Computed properties of PdAu4Al (Amm2)

The starting structure is a calculated one from the Alexandria database (agm005927918).

Method
PBEsol: plane-wave DFT (our DFT code), gave the structure
HISS+SOC: hybrid DFT (our DFT code), at the PBEsol geometry
SevenNet-0: machine-learned potential, relaxed for itself

Computing times, on virtual CPUs of a shared AMD EPYC server
Method | k-points | One run
PBEsol (our DFT code) | 8×9×9 | 59 s on 1 CPU
r2SCAN (VASP) | 8×9×9 | not given
HSE06 (our DFT code) | 8×9×9 | 3 min on 8 CPUs
HISS+SOC (our DFT code) | 8×9×9 | 6.7 min on 16 CPUs
SevenNet-0 | n/a | under 1 s on 1 CPU
One run is the wall time to compute the 6-atom cell from scratch, at fixed geometry with those k-points, plus any analysis of its bands, orbitals and charges, which differs between methods.

HISS+SOC tends to make a metal's bands too wide and its moments too large, so a GGA is often nearer to measurement. HISS is a doubly range-separated hybrid on PBE, with exact exchange only at middle range. The density of states is a broadened average over interpolated bands, and can be 20% or more from the value at the Fermi level itself.

Structure
{"space_group": "Amm2 (No. 38)", "abc_angstrom": [4.111, 3.886, 12.107], "angles": [90, 90, 90], "sites": [["Al", "2b", 0.5, 0, 0.1516], ["Pd", "2a", 0, 0, 0.9993], ["Au", "2a", 0, 0, 0.3302], ["Au", "2a", 0, 0, 0.6619], ["Au", "2b", 0.5, 0, 0.5006], ["Au", "2b", 0.5, 0, 0.8211]]}

Properties
Formation energy (eV/atom): PBEsol gives −0.280, SevenNet-0 gives −0.276
Volume per atom (Å³): PBEsol gives 16.12, SevenNet-0 gives 17.08
Bulk modulus (GPa): PBEsol gives 171, SevenNet-0 gives 141
Density of states at E_F (states/eV per atom): PBEsol gives 0.34, HISS+SOC gives 0.27
Shear modulus (GPa): PBEsol gives 30, SevenNet-0 gives 11
Debye temperature from elasticity (K): PBEsol gives 183, SevenNet-0 gives 111
Highest phonon at Γ (cm⁻¹): PBEsol gives 211, SevenNet-0 gives 159

It has no band gap in PBEsol. It has none in HSE06 or HISS+SOC either.

Stability
At 0 K, PBEsol finds no imaginary vibration at the zone centre, though SevenNet-0 finds a vibration that is very soft or unstable.